Relaxed structures: Cu7P

One point defect at a time was put into Cu7P: Cu-on-P antisite; P-on-Cu antisite (next to 12 Cu); Cu vacancy (next to 10 Cu and 2 P). The perfect cell has 32 atoms. Its lattice was held, and the atoms relaxed.

A neutral Cu-on-P antisite in Cu7P (Fm-3m), 32-atom cell, relaxed in r2SCAN:
{"group": "Pm-3m", "cell": {"a": 7.185}, "sites": [["Cu", "1a", 0, 0, 0], ["Cu", "1b", 0.5, 0.5, 0.5], ["Cu", "3c", 0, 0.5, 0.5], ["Cu", "12i", 0, 0.2495, 0.2495], ["Cu", "12j", 0.2494, 0.2494, 0.5], ["P", "3d", 0, 0, 0.5]]}

A neutral Cu-on-P antisite in Cu7P (Fm-3m), 32-atom cell, relaxed in PBEsol:
{"group": "Pm-3m", "cell": {"a": 7.151}, "sites": [["Cu", "1a", 0, 0, 0], ["Cu", "1b", 0.5, 0.5, 0.5], ["Cu", "3c", 0, 0.5, 0.5], ["Cu", "12i", 0, 0.2496, 0.2496], ["Cu", "12j", 0.2491, 0.2491, 0.5], ["P", "3d", 0, 0, 0.5]]}

A neutral P-on-Cu antisite (next to 12 Cu) in Cu7P (Fm-3m), 32-atom cell, relaxed in r2SCAN:
{"group": "Pm-3m", "cell": {"a": 7.185}, "sites": [["Cu", "3c", 0, 0.5, 0.5], ["Cu", "12i", 0, 0.2498, 0.2498], ["Cu", "12j", 0.2493, 0.2493, 0.5], ["P", "1a", 0, 0, 0], ["P", "1b", 0.5, 0.5, 0.5], ["P", "3d", 0, 0, 0.5]]}

A neutral P-on-Cu antisite (next to 12 Cu) in Cu7P (Fm-3m), 32-atom cell, relaxed in PBEsol:
{"group": "Pm-3m", "cell": {"a": 7.151}, "sites": [["Cu", "3c", 0, 0.5, 0.5], ["Cu", "12i", 0, 0.2497, 0.2497], ["Cu", "12j", 0.2493, 0.2493, 0.5], ["P", "1a", 0, 0, 0], ["P", "1b", 0.5, 0.5, 0.5], ["P", "3d", 0, 0, 0.5]]}

A neutral Cu vacancy (next to 10 Cu and 2 P) in Cu7P (Fm-3m), 32-atom cell, relaxed in r2SCAN:
{"group": "Cmmm", "cell": {"a": 10.161, "b": 10.161, "c": 7.185}, "sites": [["Cu", "2b", 0, 0.5, 0], ["Cu", "2c", 0, 0.5, 0.5], ["Cu", "2d", 0, 0, 0.5], ["Cu", "4e", 0.25, 0.25, 0], ["Cu", "4f", 0.25, 0.25, 0.5], ["Cu", "4h", 0.2492, 0.5, 0.5], ["Cu", "4i", 0, 0.2499, 0], ["Cu", "16r", 0.1245, 0.3744, 0.2506], ["Cu", "16r", 0.1248, 0.1228, 0.2439], ["P", "4g", 0.2433, 0, 0], ["P", "4j", 0, 0.236, 0.5]]}

A neutral Cu vacancy (next to 10 Cu and 2 P) in Cu7P (Fm-3m), 32-atom cell, relaxed in PBEsol:
{"group": "Cmmm", "cell": {"a": 10.113, "b": 10.113, "c": 7.151}, "sites": [["Cu", "2b", 0, 0.5, 0], ["Cu", "2c", 0, 0.5, 0.5], ["Cu", "2d", 0, 0, 0.5], ["Cu", "4e", 0.25, 0.25, 0], ["Cu", "4f", 0.25, 0.25, 0.5], ["Cu", "4h", 0.2499, 0.5, 0.5], ["Cu", "4i", 0, 0.2492, 0], ["Cu", "16r", 0.1246, 0.1226, 0.2438], ["Cu", "16r", 0.1246, 0.3742, 0.2506], ["P", "4g", 0.2461, 0, 0], ["P", "4j", 0, 0.2397, 0.5]]}
